Computed properties of LaScC (Pmmn)

The starting structure is a calculated one from the Alexandria database (agm005703391).

The geometry is from r2SCAN (our DFT code, 500 eV cutoff) under symmetry constraints. Single-point runs followed with the hybrid HSE06 (our DFT code). Values from PBEsol (our DFT code) and the machine-learned potential PET-OMat-S follow a separate relaxation.

Computing times, on virtual CPUs of a shared AMD EPYC server
Method | k-points | One run
r2SCAN (our DFT code) | 10×8×4 | 70 s on 1 CPU
r2SCAN (VASP) | 10×8×4 | not given
PBEsol (our DFT code) | 10×8×4 | 38 s on 1 CPU
r2SCAN+SOC (our DFT code) | 10×8×4 | 68 s on 2 CPUs
HSE06 (our DFT code) | 10×8×4 | 82 s on 4 CPUs
PET-OMat-S | n/a | 1.1 s on 1 CPU
One run is the wall time to compute the 6-atom cell from scratch, at fixed geometry with those k-points, plus any analysis of its bands, orbitals and charges, which differs between methods.

The formation energy's elemental references include diamond-cubic C. HSE06 tends to make a metal's bands too wide and its moments too large, so a GGA is often nearer to measurement. The density of states is a broadened average over interpolated bands, and can be 20% or more from the value at the Fermi level itself.

{"space_group": "Pmmn (No. 59, origin choice 1)", "abc_angstrom": [3.562, 4.623, 8.504], "angles": [90, 90, 90], "sites": [["C", "2b", 0.5, 0, 0.396], ["Sc", "2a", 0, 0, 0.5708], ["La", "2a", 0, 0, 0.1819]]}

Property | Method and value
Formation energy (eV/atom) | r2SCAN gives −0.446, PBEsol gives −0.297, PET-OMat-S gives −0.323
Volume per atom (Å³) | r2SCAN gives 23.34, PBEsol gives 22.19, PET-OMat-S gives 23.06
Bulk modulus (GPa) | PBEsol gives 44
Density of states at E_F (states/eV per atom) | r2SCAN gives 0.86, HSE06 gives 0.53, PBEsol gives 1.08
Shear modulus (GPa) | PBEsol gives 21
Debye temperature from elasticity (K) | PBEsol gives 246
Highest phonon at Γ (cm⁻¹) | PBEsol gives 442, PET-OMat-S gives 431

It has no band gap in r2SCAN, and the states at the Fermi level are mainly La d and Sc d. It has none in HSE06 either. LDA in the program GPAW has no result, as it didn't converge within the allowed steps.

At 0 K, PBEsol finds no imaginary vibration at the zone centre, though PET-OMat-S finds almost no stiffness against one strain.